Ge2Sn3S2Se8 (P3m1)

This crystal was derived from Zr2Sn3S2Se8 (P3m1; itself made from SnSe2 by substitution) by replacing Zr by Ge.

Method
The geometry is from r2SCAN+D3(BJ) (VASP, 500 eV cutoff) under symmetry constraints. Values from the hybrid HSE06+D3 (VASP), rev-vdW-DF2 (VASP) and the machine-learned potential SevenNet-l3i5+D3(BJ) follow a separate relaxation.

Computing times, on virtual CPUs of a shared Intel Xeon server
Method | k-points | One run
r2SCAN+D3(BJ) (VASP) | 7×7×1 | not given
r2SCAN+D3(BJ) (GPAW) | 7×7×1 | 6.6 min on 8 CPUs
rev-vdW-DF2 (VASP) | 7×7×1 | not given
r2SCAN-L (VASP) | 7×7×1 | not given
HSE06+D3 (VASP) | 4×4×1 | not given
SevenNet-l3i5+D3(BJ) | n/a | under 1 s on 1 CPU
One run is the wall time to compute the 15-atom cell from scratch, at fixed geometry with those k-points, plus any analysis of its bands, orbitals and charges, which differs between methods. Semilocal runs correct the energies, forces and stresses of HSE06+D3 (VASP) for a coarse k-mesh, and a single run's time leaves them out.

The formation energy's elemental references include the S8 molecule. HSE06+D3 (VASP): In tests on layered crystals, this functional mostly had a layer's own lattice within 1%, but put the layers 2 to 3% too far apart. The HSE06+D3 k-mesh is coarse, which can put its gap about 0.05 eV off.

Structure
The crystal is trigonal (P3m1). Its primitive cell in extended XYZ format, in Å:
15
Lattice="3.7049 0 0 -1.8524 3.2085 0 0 0 30.5142" pbc="T T T"
S 0 2.139 1.593
S 0 2.139 13.558
Se 1.852 1.07 4.452
Se 1.852 1.07 10.496
Se 0 2.139 7.373
Se 1.852 1.07 16.618
Se 1.852 1.07 22.989
Se 0 2.139 19.843
Se 1.852 1.07 29.344
Se 0 2.139 26.216
Ge 0 0 0.275
Ge 0 0 5.909
Sn 0 0 12.102
Sn 0 0 18.229
Sn 0 0 24.602

Properties
Band gap (eV): r2SCAN+D3(BJ) gives 0.27, HSE06+D3 gives 0.62, rev-vdW-DF2 gives 0.00
Formation energy (eV/atom): r2SCAN+D3(BJ) gives −0.330, rev-vdW-DF2 gives −0.262, SevenNet-l3i5+D3(BJ) gives −0.312
Volume per atom (Å³): r2SCAN+D3(BJ) gives 24.18, HSE06+D3 gives 24.52, rev-vdW-DF2 gives 24.15, SevenNet-l3i5+D3(BJ) gives 23.94